Computed properties of VWMoPd (I4mm)

This crystal was derived from V2MoPd (P4/nmm) by replacing 50% of the V by W in an ordered pattern.

Our DFT code relaxed the cell in r2SCAN, with our DFT code's soft PAW datasets, plane waves to 500 eV, Gaussian smearing of 0.1 eV. A copy was also relaxed with the hybrid HSE06 (our DFT code) and PBEsol (our DFT code).

Computing times, on virtual CPUs of a shared AMD EPYC server
Method | k-points | One run
r2SCAN (our DFT code) | 7×7×7 | 3.1 min on 1 CPU
r2SCAN (VASP) | 7×7×7 | not given
PBEsol (our DFT code) | 7×7×7 | 1.9 min on 1 CPU
r2SCAN-L (VASP) | 7×7×7 | not given
r2SCAN+SOC (our DFT code) | 7×7×7 | 2.2 min on 4 CPUs
HSE06 (our DFT code) | 7×7×7 | 80 s on 16 CPUs
One run is the wall time to compute the 16-atom cell from scratch, at fixed geometry with those k-points, plus any analysis of its bands, orbitals and charges, which differs between methods.

HSE06 tends to make a metal's bands too wide and its moments too large, so a GGA is often nearer to measurement. The density of states is a broadened average over interpolated bands, and can be 20% or more from the value at the Fermi level itself. A review of the runs doubts the density of states, as the average over energy may be far from the value at the Fermi level itself, and can even change the other way.

The crystal is tetragonal (I4mm). Its primitive cell in extended XYZ format, in Å:
16
Lattice="-3.1296 3.1296 0 -3.1296 -3.1296 0 3.1296 0 12.2109" pbc="T T T"
W -4.694 0 0.773
W -1.565 0 3.801
W 0 1.565 8.424
W 0 -1.565 8.424
V -1.565 0 0.798
V 0 1.565 11.428
V 0 -1.565 11.428
V -4.694 0 3.828
Mo 1.565 0 9.955
Mo -1.565 0 9.948
Mo -3.13 -1.565 2.294
Mo -3.13 1.565 2.294
Pd 1.565 0 6.916
Pd -1.565 0 6.91
Pd -3.13 -1.565 5.233
Pd -3.13 1.565 5.233

At 0 K, the machine-learned potential PET-MAD-S 1.6 finds no imaginary vibration in a supercell of 64 atoms. Its r2SCAN energy of mixing from V2MoPd and W2MoPd in the P4/nmm structure is +9 meV/atom.

Property | r2SCAN | HSE06 | PBEsol
Formation energy (eV/atom) | −0.042 | −0.069 | −0.054
Volume per atom (Å³) | 14.95 | 14.80 | 14.68
Bulk modulus (GPa) | n/a | n/a | 250
Density of states within 0.4 eV of E_F (states/eV per atom) | 0.67 | 0.50 | 0.70
Shear modulus (GPa) | n/a | n/a | 93

It has no band gap in r2SCAN. It has none in HSE06 either. The machine-learned potential PET-MAD-S 1.6 disagrees on the shear modulus, giving 69 GPa.